Relaxed structures: BiSbSe2I2

Sheets with different numbers of (010) layers were taken from layered BiSbSe2I2, stacked as in the bulk. Indices refer to the conventional cell of the ordered crystal (Pmc21). Each sheet stands free in vacuum, and its atoms and in-plane lattice relaxed.

A sheet of BiSbSe2I2 (Pmc21), 1 layer, relaxed in PBE+D3(BJ) (VASP):
12
Lattice="8.8351 0 0 0 4.182 0 0 0 25.013" pbc="T T F"
I 0.193 0 6.657
Sb 1.055 2.091 8.756
Se 7.345 2.091 9.438
Se 1.413 0 10.636
Bi 7.629 0 11.405
I 4.453 2.091 11.432
Bi 3.212 0 13.608
I 0.035 2.091 13.581
Se 5.831 0 14.377
Se 2.927 2.091 15.575
Sb 5.472 2.091 16.257
I 4.611 0 18.356

A sheet of BiSbSe2I2 (Pmc21), 2 layers, relaxed in PBE+D3(BJ) (VASP):
24
Lattice="8.6402 0 0 0 4.1685 0 0 0 35.4865" pbc="T T F"
I 0.297 0 6.525
Sb 1.121 2.084 8.643
Se 7.211 2.084 9.297
Se 1.488 0 10.535
Bi 7.501 0 11.271
I 4.482 2.084 11.59
I 0.035 2.084 13.443
Bi 3.118 0 13.716
Se 5.722 0 14.603
Se 2.785 2.084 15.647
Sb 5.321 2.084 16.435
I 8.439 0 17.006
I 4.119 0 18.481
Sb 1.001 2.084 19.051
Se 7.105 2.084 19.839
Se 1.402 0 20.883
Bi 7.438 0 21.771
I 4.355 2.084 22.043
I 0.162 2.084 23.896
Bi 3.181 0 24.216
Se 5.808 0 24.952
Se 2.891 2.084 26.19
Sb 5.442 2.084 26.843
I 4.617 0 28.961
